Monoclinic Ni2Se3O8 from first principles

The starting structure is that of Mg2Te3O8 (C2/c), with Mg replaced by Ni, and Te replaced by Se.

Method
VASP relaxed the atoms and the lattice in PBE+U, with PBE PAW potentials (O, Ni_pv, Se), a 520 eV cutoff, Gaussian smearing of 0.05 eV, U = 6.2 eV on Ni d and 5×5×2 k-points along the computed cell's own vectors. r2SCAN was run once at that geometry, with no U, from the same starting spins. The spins are collinear and spin–orbit coupling is left out, so no moment has an orbital part. An atom's moment is the part within a sphere round it, so the atoms' moments needn't add up to the cell's. In a test, such moments on V to Ni lay typically 0.2 to 0.4 μB from measured ordered moments. In a test, a search of spin orders like the one below ended with antiparallel spins for three in four known antiferromagnets, and with parallel ones for seven in eight ferromagnets.

Computing times, on virtual CPUs of a shared server
Method | k-points | Work | Runs | Total CPU time
PBE+U (VASP) | 5×5×2 | 1 cell of 26 atoms, relaxed | 6 | 6.8 h
r2SCAN (VASP) | 5×5×2 | 1 cell of 26 atoms, fixed geometry | 1 | 1.8 h
A total includes any relaxation, mostly from another method's geometry, and further runs for band edges, spin states, other properties or references, whose cells and meshes can differ.

The PBE+U formation energy is against the pure elements, each relaxed by the same method but with no U on Ni. It includes the fitted corrections of Wang et al. (2021) that the Materials Project uses: −0.687 eV for each O and −2.541 eV for each Ni. In a test on known compounds, such values lay typically 0.05 eV per atom from measured enthalpies, and over 0.18 in one case of ten. It doesn't show whether the crystal is stable against other compounds.

Structure
The crystal is monoclinic (C2/c). Its 26-atom cell in JSON:
{"lattice_angstrom": [[6.2786, -2.6458, -0.1125], [6.2786, 2.6458, -0.1125], [-1.8978, 0.0, 11.3772]], "species": ["O", "O", "O", "O", "O", "O", "O", "O", "O", "O", "O", "O", "O", "O", "O", "O", "Ni", "Ni", "Ni", "Ni", "Se", "Se", "Se", "Se", "Se", "Se"], "fractional": [[0.7295, 0.7423, 0.9655], [0.2577, 0.2705, 0.5345], [0.2705, 0.2577, 0.0345], [0.7423, 0.7295, 0.4655], [0.7403, 0.0353, 0.8672], [0.9647, 0.2597, 0.6328], [0.2597, 0.9647, 0.1328], [0.0353, 0.7403, 0.3672], [0.9913, 0.8528, 0.6529], [0.1472, 0.0087, 0.8471], [0.0087, 0.1472, 0.3471], [0.8528, 0.9913, 0.1529], [0.111, 0.4826, 0.8088], [0.5174, 0.889, 0.6912], [0.889, 0.5174, 0.1911], [0.4826, 0.111, 0.3088], [0.3956, 0.0792, 0.858], [0.9208, 0.6044, 0.642], [0.6044, 0.9208, 0.142], [0.0792, 0.3956, 0.358], [0.8728, 0.1272, 0.75], [0.1272, 0.8728, 0.25], [0.9922, 0.7134, 0.9329], [0.2866, 0.0078, 0.5671], [0.0078, 0.2866, 0.0671], [0.7134, 0.9922, 0.4329]]}

Spin moments in μB, in the same order of atoms:
PBE+U: −0.01 0.01 0.01 −0.01 0.02 −0.02 −0.02 0.02 −0.02 0.02 0.02 −0.02 0.00 0.00 0.00 0.00 1.80 −1.80 −1.80 1.80 0.00 0.00 0.00 0.00 0.00 0.00
r2SCAN: −0.01 0.01 0.01 −0.01 0.03 −0.03 −0.03 0.03 −0.04 0.04 0.04 −0.04 −0.01 0.01 0.01 −0.01 1.69 −1.69 −1.69 1.69 0.00 0.00 0.00 0.00 0.00 0.00

Results
Net spin moment of the 26-atom cell: PBE+U gives 0.00 μB, r2SCAN gives 0.00 μB
Formation energy: PBE+U gives −1.269 eV/atom
Volume: PBE+U gives 14.49 Å³ per atom

In PBE+U the state given has antiparallel spins that cancel, and a gap at the computed k-points. Its spins started with sizes of 3 μB on Ni. The crystal was first relaxed from a start with parallel spins, and two other patterns of signs were then tried at that geometry. The lower lay 4 meV per atom of Ni below the first state, so it was relaxed in its turn and is the one given. The first had parallel spins, with a net moment of 8.00 μB for this cell. So small a difference leaves the true order open. The relaxation kept the symmetry of the atoms and their starting spins. Any distortions of under 0.02 Å were then averaged out.